Trigonal Sb5Ga2N7 from first principles

Sb5Ga2N7 was derived from In5Ga2N7 (R3m; itself made from InN by substitution) by replacing In by Sb.

Method
PBEsol: plane-wave DFT (VASP), gave the structure
PET-OMat-S: machine-learned potential, relaxed for itself

Computing times, on virtual CPUs of a shared server
Method | k-points | One run
PBEsol (VASP) | 8×8×8 | 3.5 min on 6 CPUs
PET-OMat-S | n/a | under 1 s on 1 CPU
One run is the wall time to compute the 14-atom cell from scratch, at fixed geometry with those k-points, plus any analysis of its bands, orbitals and charges, which differs between methods.

An atom moved by 0.9 Å as the cell relaxed, so its bonds may not be those that it was built with. The cell's proportions changed by 46% as it relaxed. A machine-learned potential finds that this structure, once disturbed, distorts and gains at least 38 meV per atom.

Properties
Method | Band gap (eV) | Formation energy (eV/atom) | Volume per atom (Å³)
PBEsol | 0.05 | 0.337 | 17.55
PET-OMat-S | n/a | 0.387 | 19.78

Stability
At 0 K, PET-OMat-S finds a vibration that is very soft or unstable. In PBEsol it is unstable against its elements.

Structure
data_Sb5Ga2N7
_symmetry_space_group_name_H-M 'R3m'
_symmetry_Int_Tables_number 160
_cell_length_a 3.231
_cell_length_b 3.231
_cell_length_c 81.495
_cell_angle_alpha 90
_cell_angle_beta 90
_cell_angle_gamma 120
loop_
_atom_site_label
_atom_site_fract_x
_atom_site_fract_y
_atom_site_fract_z
N1 0 0 0.9581
N2 0 0 0.2614
N3 0 0 0.5416
N4 0 0 0.8215
N5 0 0 0.1016
N6 0 0 0.3782
N7 0 0 0.6815
Ga1 0 0 0.2885
Ga2 0 0 0.7086
Sb1 0 0 0.0016
Sb2 0 0 0.5815
Sb3 0 0 0.8621
Sb4 0 0 0.142
Sb5 0 0 0.422

Ga has 4 N at 1.88 to 2.21 Å; Sb has 3 N at 2.14 to 2.16 Å.